Relaxed structures: NaZn2GaO4

Biaxial strain was applied to NaZn2GaO4 in the (110) plane. Positive strain is tensile. Indices refer to the conventional cell of the ordered crystal (I-42m). The atoms and the rest of the lattice relaxed, so that the only stress is the imposed one.

NaZn2GaO4 (I-42m), relaxed in r2SCAN (our DFT code):
{"group": "I-42m", "cell": {"a": 4.83, "c": 8.384}, "sites": [["Ga", "2b", 0, 0, 0.5], ["Na", "2a", 0, 0, 0], ["O", "8i", 0.2166, 0.2166, 0.3677], ["Zn", "4d", 0, 0.5, 0.25]]}

NaZn2GaO4 (I-42m), relaxed in PBEsol+U (VASP):
{"group": "I-42m", "cell": {"a": 4.718, "c": 8.381}, "sites": [["Ga", "2b", 0, 0, 0.5], ["Na", "2a", 0, 0, 0], ["O", "8i", 0.2178, 0.2178, 0.6378], ["Zn", "4d", 0, 0.5, 0.25]]}

NaZn2GaO4 (I-42m), relaxed in LDA (SIESTA):
{"group": "I-42m", "cell": {"a": 4.794, "c": 8.222}, "sites": [["Ga", "2b", 0, 0, 0.5], ["Na", "2a", 0, 0, 0], ["O", "8i", 0.2194, 0.2194, 0.6326], ["Zn", "4d", 0, 0.5, 0.25]]}

NaZn2GaO4 (I-42m), -1% biaxial strain in the (110) plane, relaxed in r2SCAN (our DFT code):
{"group": "Fmm2", "cell": {"a": 6.763, "b": 6.906, "c": 8.3}, "sites": [["Ga", "4a", 0, 0, 0.5], ["Na", "4a", 0, 0, 0.9959], ["O", "8c", 0, 0.2161, 0.3692], ["O", "8d", 0.2179, 0, 0.6341], ["Zn", "8b", 0.25, 0.25, 0.2488]]}

NaZn2GaO4 (I-42m), -1% biaxial strain in the (110) plane, relaxed in PBEsol (our DFT code):
{"group": "Fmm2", "cell": {"a": 6.747, "b": 6.889, "c": 8.353}, "sites": [["Ga", "4a", 0, 0, 0.5], ["Na", "4a", 0, 0, 0.0038], ["O", "8c", 0, 0.2166, 0.6312], ["O", "8d", 0.2184, 0, 0.3657], ["Zn", "8b", 0.25, 0.25, 0.2512]]}

NaZn2GaO4 (I-42m), -1% biaxial strain in the (110) plane, relaxed in PBEsol+U (VASP):
{"group": "Fmm2", "cell": {"a": 6.606, "b": 6.742, "c": 8.296}, "sites": [["Ga", "4a", 0, 0, 0.5], ["Na", "4a", 0, 0, 0.0038], ["O", "8c", 0, 0.2173, 0.6366], ["O", "8d", 0.2191, 0, 0.3606], ["Zn", "8b", 0.25, 0.25, 0.251]]}

NaZn2GaO4 (I-42m), -1% biaxial strain in the (110) plane, relaxed in LDA (SIESTA):
{"group": "Fmm2", "cell": {"a": 6.714, "b": 6.86, "c": 8.134}, "sites": [["Ga", "4a", 0, 0, 0.5002], ["Na", "4a", 0, 0, 0.0041], ["O", "8c", 0, 0.219, 0.6309], ["O", "8d", 0.2206, 0, 0.3655], ["Zn", "8b", 0.25, 0.25, 0.2514]]}

NaZn2GaO4 (I-42m), +1% biaxial strain in the (110) plane, relaxed in r2SCAN (our DFT code):
{"group": "Fmm2", "cell": {"a": 6.758, "b": 6.899, "c": 8.468}, "sites": [["Ga", "4a", 0, 0, 0.5], ["Na", "4a", 0, 0, 0.0037], ["O", "8c", 0, 0.2153, 0.6307], ["O", "8d", 0.2172, 0, 0.3664], ["Zn", "8b", 0.25, 0.25, 0.2511]]}

NaZn2GaO4 (I-42m), +1% biaxial strain in the (110) plane, relaxed in PBEsol (our DFT code):
{"group": "Fmm2", "cell": {"a": 6.745, "b": 6.884, "c": 8.522}, "sites": [["Ga", "4a", 0, 0, 0.5], ["Na", "4a", 0, 0, 0.9965], ["O", "8c", 0, 0.2158, 0.3689], ["O", "8d", 0.2177, 0, 0.6339], ["Zn", "8b", 0.25, 0.25, 0.249]]}

NaZn2GaO4 (I-42m), +1% biaxial strain in the (110) plane, relaxed in PBEsol+U (VASP):
{"group": "Fmm2", "cell": {"a": 6.607, "b": 6.739, "c": 8.464}, "sites": [["Ga", "4a", 0, 0, 0.5], ["Na", "4a", 0, 0, 0.9966], ["O", "8c", 0, 0.2166, 0.3637], ["O", "8d", 0.2184, 0, 0.6388], ["Zn", "8b", 0.25, 0.25, 0.2492]]}

NaZn2GaO4 (I-42m), +1% biaxial strain in the (110) plane, relaxed in LDA (SIESTA):
{"group": "Fmm2", "cell": {"a": 6.705, "b": 6.849, "c": 8.299}, "sites": [["Ga", "4a", 0, 0, 0.4998], ["Na", "4a", 0, 0, 0.9962], ["O", "8c", 0, 0.2183, 0.3691], ["O", "8d", 0.2199, 0, 0.6342], ["Zn", "8b", 0.25, 0.25, 0.2487]]}

NaZn2GaO4 (I-42m), +2% biaxial strain in the (110) plane, relaxed in r2SCAN (our DFT code):
{"group": "Fmm2", "cell": {"a": 6.689, "b": 6.968, "c": 8.552}, "sites": [["Ga", "4a", 0, 0, 0.4999], ["Na", "4a", 0, 0, 0.0071], ["O", "8c", 0, 0.2141, 0.6292], ["O", "8d", 0.2178, 0, 0.3652], ["Zn", "8b", 0.25, 0.25, 0.252]]}

NaZn2GaO4 (I-42m), +2% biaxial strain in the (110) plane, relaxed in PBEsol (our DFT code):
{"group": "Fmm2", "cell": {"a": 6.677, "b": 6.952, "c": 8.607}, "sites": [["Ga", "4a", 0, 0, 0.5], ["Na", "4a", 0, 0, 0.9933], ["O", "8c", 0, 0.2146, 0.3702], ["O", "8d", 0.2182, 0, 0.635], ["Zn", "8b", 0.25, 0.25, 0.248]]}

NaZn2GaO4 (I-42m), +2% biaxial strain in the (110) plane, relaxed in PBEsol+U (VASP):
{"group": "Fmm2", "cell": {"a": 6.545, "b": 6.806, "c": 8.548}, "sites": [["Ga", "4a", 0, 0, 0.5], ["Na", "4a", 0, 0, 0.0066], ["O", "8c", 0, 0.2153, 0.6349], ["O", "8d", 0.2189, 0, 0.3603], ["Zn", "8b", 0.25, 0.25, 0.2515]]}

NaZn2GaO4 (I-42m), +2% biaxial strain in the (110) plane, relaxed in LDA (SIESTA):
{"group": "Fmm2", "cell": {"a": 6.632, "b": 6.917, "c": 8.381}, "sites": [["Ga", "4a", 0, 0, 0.5002], ["Na", "4a", 0, 0, 0.0072], ["O", "8c", 0, 0.2171, 0.6294], ["O", "8d", 0.2205, 0, 0.3645], ["Zn", "8b", 0.25, 0.25, 0.2524]]}

NaZn2GaO4 (I-42m), +2% biaxial strain in the (110) plane, other dimensions held, relaxed in r2SCAN (our DFT code):
{"group": "Fmm2", "cell": {"a": 6.831, "b": 6.968, "c": 8.552}, "sites": [["Ga", "4a", 0, 0, 0.5], ["Na", "4a", 0, 0, 0.0033], ["O", "8c", 0, 0.2137, 0.6312], ["O", "8d", 0.2155, 0, 0.3662], ["Zn", "8b", 0.25, 0.25, 0.2509]]}

NaZn2GaO4 (I-42m), +2% biaxial strain in the (110) plane, other dimensions held, relaxed in PBEsol (our DFT code):
{"group": "Fmm2", "cell": {"a": 6.815, "b": 6.952, "c": 8.607}, "sites": [["Ga", "4a", 0, 0, 0.5], ["Na", "4a", 0, 0, 0.9969], ["O", "8c", 0, 0.2142, 0.3683], ["O", "8d", 0.216, 0, 0.6341], ["Zn", "8b", 0.25, 0.25, 0.2491]]}

NaZn2GaO4 (I-42m), +2% biaxial strain in the (110) plane, other dimensions held, relaxed in PBEsol+U (VASP):
{"group": "Fmm2", "cell": {"a": 6.673, "b": 6.806, "c": 8.548}, "sites": [["Ga", "4a", 0, 0, 0.5], ["Na", "4a", 0, 0, 0.0033], ["O", "8c", 0, 0.2152, 0.6365], ["O", "8d", 0.217, 0, 0.3613], ["Zn", "8b", 0.25, 0.25, 0.2506]]}

NaZn2GaO4 (I-42m), +2% biaxial strain in the (110) plane, other dimensions held, relaxed in LDA (SIESTA):
{"group": "Fmm2", "cell": {"a": 6.782, "b": 6.917, "c": 8.381}, "sites": [["Ga", "4a", 0, 0, 0.5001], ["Na", "4a", 0, 0, 0.0034], ["O", "8c", 0, 0.2165, 0.6317], ["O", "8d", 0.2181, 0, 0.3656], ["Zn", "8b", 0.25, 0.25, 0.251]]}
